Relaxed structures: YSc5N6

One point defect at a time was put into YSc5N6: N vacancy (site 2 of 3); N vacancy (site 3 of 3); Sc vacancy (site 2 of 3). The perfect cell has 36 atoms. Its lattice was held, and the atoms relaxed.

A neutral N vacancy (site 2 of 3) in YSc5N6 (P-3m1), 36-atom cell, relaxed in PBEsol (VASP):
{"group": "P31m", "cell": {"a": 5.559, "c": 15.724}, "sites": [["N", "1a", 0, 0, 0.2442], ["N", "2b", "1/3", "2/3", 0.2442], ["N", "2b", "1/3", "2/3", 0.7556], ["N", "3c", 0, 0.3324, 0.9167], ["N", "3c", 0, 0.3331, 0.4077], ["N", "3c", 0, 0.6663, 0.0806], ["N", "3c", 0, 0.6665, 0.5941], ["Sc", "1a", 0, 0, 0.0007], ["Sc", "2b", "1/3", "2/3", 0.0036], ["Sc", "3c", 0, 0.3329, 0.1644], ["Sc", "3c", 0, 0.3503, 0.67], ["Sc", "3c", 0, 0.6495, 0.8408], ["Sc", "3c", 0, 0.6669, 0.3258], ["Y", "1a", 0, 0, 0.4993], ["Y", "2b", "1/3", "2/3", 0.4967]]}

A neutral N vacancy (site 3 of 3) in YSc5N6 (P-3m1), 36-atom cell, relaxed in PBEsol (VASP):
{"group": "P31m", "cell": {"a": 5.559, "c": 15.724}, "sites": [["N", "1a", 0, 0, 0.4072], ["N", "2b", "1/3", "2/3", 0.4073], ["N", "2b", "1/3", "2/3", 0.9186], ["N", "3c", 0, 0.3325, 0.0796], ["N", "3c", 0, 0.3338, 0.5932], ["N", "3c", 0, 0.6663, 0.2436], ["N", "3c", 0, 0.6674, 0.7573], ["Sc", "1a", 0, 0, 0.1638], ["Sc", "1a", 0, 0, 0.6732], ["Sc", "2b", "1/3", "2/3", 0.1667], ["Sc", "2b", "1/3", "2/3", 0.6704], ["Sc", "3c", 0, 0.3329, 0.3272], ["Sc", "3c", 0, 0.3504, 0.833], ["Sc", "3c", 0, 0.6495, 0.0039], ["Y", "3c", 0, 0.6669, 0.4992]]}

A neutral Sc vacancy (site 2 of 3) in YSc5N6 (P-3m1), 36-atom cell, relaxed in PBEsol (VASP):
{"group": "P31m", "cell": {"a": 5.559, "c": 15.724}, "sites": [["N", "1a", 0, 0, 0.0813], ["N", "1a", 0, 0, 0.5929], ["N", "2b", "1/3", "2/3", 0.0841], ["N", "2b", "1/3", "2/3", 0.59], ["N", "3c", 0, 0.333, 0.2448], ["N", "3c", 0, 0.3594, 0.7506], ["N", "3c", 0, 0.6411, 0.9238], ["N", "3c", 0, 0.6666, 0.4073], ["Sc", "1a", 0, 0, 0.3259], ["Sc", "2b", "1/3", "2/3", 0.3262], ["Sc", "2b", "1/3", "2/3", 0.8368], ["Sc", "3c", 0, 0.3249, 0.9957], ["Sc", "3c", 0, 0.6639, 0.1615], ["Sc", "3c", 0, 0.6745, 0.6778], ["Y", "3c", 0, 0.3345, 0.5015]]}
